Relaxed structures: CsRbZn2P2

Superlattices of CsRbZn2P2 and CsRbZn2Sb2 were built with (0001) interfaces. Each has n planes of P and then n of Sb, and n was varied. Each stands free: its atoms and lattice relaxed, so the two kinds of layer share one in-plane lattice. The two pure crystals are given unstrained, in the same structure.

CsRbZn2P2 (P-3m1), relaxed in PBEsol (Quantum ESPRESSO):
{"group": "P-3m1", "cell": {"a": 4.06, "c": 11.043}, "sites": [["Cs", "1a", 0, 0, 0], ["P", "2d", "1/3", "2/3", 0.742], ["Rb", "1b", 0, 0, 0.5], ["Zn", "2d", "1/3", "2/3", 0.2584]]}

CsRbZn2SbP (P3m1), 1 + 1 superlattice, relaxed in PBEsol (Quantum ESPRESSO):
{"group": "P3m1", "cell": {"a": 4.325, "c": 11.212}, "sites": [["Cs", "1a", 0, 0, 0.0117], ["P", "1c", "2/3", "1/3", 0.2581], ["Rb", "1a", 0, 0, 0.4886], ["Sb", "1b", "1/3", "2/3", 0.7422], ["Zn", "1b", "1/3", "2/3", 0.259], ["Zn", "1c", "2/3", "1/3", 0.7404]]}

CsRbZn2SbP (P-3m1), 2 + 2 superlattice, relaxed in PBEsol (Quantum ESPRESSO):
{"group": "P-3m1", "cell": {"a": 4.324, "c": 22.42}, "sites": [["Cs", "1a", 0, 0, 0], ["Cs", "1b", 0, 0, 0.5], ["P", "2d", "1/3", "2/3", 0.8758], ["Rb", "2c", 0, 0, 0.239], ["Sb", "2d", "1/3", "2/3", 0.3663], ["Zn", "2d", "1/3", "2/3", 0.1244], ["Zn", "2d", "1/3", "2/3", 0.635]]}

CsRbZn2Sb2 (P-3m1), relaxed in PBEsol (Quantum ESPRESSO):
{"group": "P-3m1", "cell": {"a": 4.519, "c": 11.43}, "sites": [["Cs", "1a", 0, 0, 0], ["Rb", "1b", 0, 0, 0.5], ["Sb", "2d", "1/3", "2/3", 0.7421], ["Zn", "2d", "1/3", "2/3", 0.2596]]}
